Relaxed structures: MgPd3P

The outermost plane of Mg on both faces of a (010) film of MgPd3P was replaced by Li, Zn or Hg. The film has 20 atoms in its cell. They relaxed, at the in-plane lattice that an earlier step gave it.

A (010) film of MgPd3P, about 8 Å thick (on the ordered crystal's own axes), relaxed in PBEsol:
20
Lattice="6.8762 -0.0007 0 -1.0607 5.7114 0 0 0 18.8646" pbc="T T F"
P 2.035 4.16 6.413
Mg 0.447 0.898 6.494
Pd -0.197 3.77 6.531
Pd 4.548 0.198 6.747
Pd 4.018 3.045 6.693
Pd 1.718 2.648 8.293
Pd 1.201 5.434 8.402
P 3.709 1.532 8.462
Pd 5.929 1.937 8.494
Mg 5.082 4.693 8.506
Mg 0.734 1.017 10.358
Pd -0.113 3.774 10.37
P 2.106 4.179 10.402
Pd 4.615 0.276 10.463
Pd 4.098 3.063 10.572
Pd 1.268 5.512 12.118
Pd 1.798 2.666 12.172
Pd 6.013 1.94 12.334
Mg 5.369 4.813 12.37
P 3.781 1.551 12.452

A (010) film of MgPd3P, about 8 Å thick (on the ordered crystal's own axes), relaxed in r2SCAN:
20
Lattice="6.8762 -0.0007 0 -1.0607 5.7114 0 0 0 18.8646" pbc="T T F"
P 1.969 4.141 6.285
Pd -0.302 3.786 6.444
Mg 0.365 0.828 6.466
Pd 3.959 3.015 6.62
Pd 4.539 0.14 6.69
Pd 1.624 2.545 8.069
P 3.636 1.474 8.342
Pd 1.169 5.359 8.339
Pd 5.854 1.933 8.499
Mg 5.029 4.646 8.532
Mg 0.787 1.065 10.332
Pd -0.039 3.778 10.366
Pd 4.647 0.352 10.525
P 2.18 4.237 10.522
Pd 4.191 3.166 10.796
Pd 1.856 2.695 12.244
Pd 1.277 5.57 12.175
Pd 6.117 1.925 12.42
Mg 5.45 4.882 12.398
P 3.847 1.569 12.579

A (010) film of MgPd3P, about 8 Å thick (on the ordered crystal's own axes), with Li for the outermost Mg, relaxed in PBEsol:
20
Lattice="6.8762 -0.0007 0 -1.0607 5.7114 0 0 0 19.039" pbc="T T F"
Li 0.623 0.95 6.487
Pd -0.157 3.648 6.64
P 2.027 4.146 6.595
Pd 4.485 0.209 6.822
Pd 4.018 3.038 6.833
Pd 1.756 2.677 8.522
Mg 5.173 4.769 8.501
Pd 1.149 5.443 8.501
P 3.735 1.499 8.576
Pd 5.975 1.88 8.551
Pd 4.667 0.267 10.538
Mg 0.643 0.941 10.538
Pd 4.06 3.034 10.517
Pd -0.159 3.831 10.488
P 2.08 4.212 10.463
Pd 1.798 2.672 12.206
Pd 1.33 5.501 12.217
P 3.789 1.565 12.444
Pd 5.973 2.062 12.399
Li 5.193 4.761 12.552

A (010) film of MgPd3P, about 8 Å thick (on the ordered crystal's own axes), with Li for the outermost Mg, relaxed in r2SCAN:
20
Lattice="6.8762 -0.0007 0 -1.0607 5.7114 0 0 0 19.039" pbc="T T F"
Li 0.665 0.96 6.449
P 2.016 4.148 6.521
Pd -0.174 3.66 6.586
Pd 4.488 0.204 6.78
Pd 4.008 3.029 6.781
P 3.739 1.498 8.538
Pd 5.987 1.868 8.529
Pd 1.762 2.689 8.496
Mg 5.172 4.76 8.483
Pd 1.136 5.445 8.484
Pd 4.054 3.022 10.543
Pd -0.171 3.843 10.51
P 2.077 4.213 10.501
Pd 4.68 0.265 10.555
Mg 0.644 0.951 10.556
Pd 1.808 2.682 12.258
Pd 1.327 5.507 12.259
P 3.799 1.563 12.518
Pd 5.99 2.051 12.453
Li 5.151 4.751 12.59

A (010) film of MgPd3P, about 8 Å thick (on the ordered crystal's own axes), with Zn for the outermost Mg, relaxed in PBEsol:
20
Lattice="6.8762 -0.0007 0 -1.0607 5.7114 0 0 0 19.039" pbc="T T F"
P 2.001 4.168 6.465
Pd -0.29 3.849 6.616
Pd 4.581 0.152 6.85
Zn 0.279 0.647 6.836
Pd 3.976 3.034 6.754
Pd 1.596 2.464 8.062
P 3.64 1.513 8.488
Pd 1.266 5.323 8.495
Pd 5.856 1.967 8.597
Mg 4.975 4.606 8.69
Mg 0.84 1.105 10.349
Pd -0.04 3.744 10.442
Pd 4.549 0.387 10.544
P 2.176 4.197 10.551
Pd 4.22 3.247 10.977
Zn 5.536 5.064 12.203
Pd 1.234 5.559 12.189
Pd 1.84 2.676 12.285
Pd 6.106 1.862 12.423
P 3.815 1.543 12.574

A (010) film of MgPd3P, about 8 Å thick (on the ordered crystal's own axes), with Zn for the outermost Mg, relaxed in r2SCAN:
20
Lattice="6.8762 -0.0007 0 -1.0607 5.7114 0 0 0 19.039" pbc="T T F"
P 1.99 4.131 6.378
Pd -0.318 3.824 6.539
Pd 3.966 2.993 6.709
Pd 4.579 0.11 6.793
Zn 0.263 0.615 6.794
Pd 1.587 2.421 7.994
P 3.633 1.452 8.433
Pd 1.223 5.29 8.43
Pd 5.855 1.938 8.587
Mg 4.958 4.579 8.675
Mg 0.858 1.131 10.364
Pd -0.039 3.773 10.452
Pd 4.593 0.421 10.609
P 2.182 4.258 10.606
Pd 4.229 3.29 11.045
Zn 5.553 5.096 12.245
Pd 1.236 5.6 12.246
Pd 1.85 2.718 12.33
Pd 6.133 1.887 12.5
P 3.825 1.58 12.661

A (010) film of MgPd3P, about 8 Å thick (on the ordered crystal's own axes), with Hg for the outermost Mg, relaxed in PBEsol:
20
Lattice="6.8762 -0.0007 0 -1.0607 5.7114 0 0 0 19.039" pbc="T T F"
Hg 0.328 0.756 6.465
P 2.037 4.106 6.549
Pd -0.168 3.647 6.562
Pd 4.473 0.184 6.829
Pd 4.007 3.012 6.825
Pd 1.723 2.652 8.467
Mg 5.124 4.704 8.537
Pd 1.153 5.419 8.451
P 3.703 1.495 8.608
Pd 5.92 1.928 8.602
Pd -0.104 3.783 10.437
P 2.112 4.216 10.431
Mg 0.692 1.006 10.502
Pd 4.663 0.292 10.588
Pd 4.093 3.059 10.572
Pd 1.809 2.699 12.214
Pd 1.342 5.526 12.21
P 3.779 1.605 12.49
Pd 5.984 2.064 12.477
Hg 5.488 4.955 12.574

A (010) film of MgPd3P, about 8 Å thick (on the ordered crystal's own axes), with Hg for the outermost Mg, relaxed in r2SCAN:
20
Lattice="6.8762 -0.0007 0 -1.0607 5.7114 0 0 0 19.039" pbc="T T F"
Hg 0.309 0.758 6.372
Pd -0.179 3.64 6.504
P 2.028 4.092 6.501
Pd 4.462 0.173 6.785
Pd 4.001 3 6.791
Pd 1.131 5.424 8.424
Pd 1.727 2.663 8.471
Mg 5.13 4.702 8.51
P 3.707 1.486 8.58
Pd 5.935 1.905 8.588
Mg 0.685 1.009 10.529
Pd -0.119 3.806 10.451
P 2.109 4.225 10.459
Pd 4.685 0.287 10.615
Pd 4.088 3.048 10.568
Pd 1.815 2.711 12.248
Pd 1.354 5.537 12.254
P 3.788 1.619 12.538
Pd 5.995 2.07 12.535
Hg 5.506 4.953 12.667
